Relaxed structures: SnSSe

In SnSSe, every Sn atom was replaced by Ti, Ge or Hf. Each began in the structure of SnSSe, and the atoms and the lattice relaxed within its symmetry.

TiSSe (P3m1), held on the lattice of SnSSe, relaxed in PBE+D3(BJ) (VASP):
{"group": "P3m1", "cell": {"a": 3.753, "c": 5.908}, "sites": [["S", "1a", 0, 0, 0.2204], ["Se", "1b", "1/3", "2/3", 0.761], ["Ti", "1c", "2/3", "1/3", 0.0187]]}
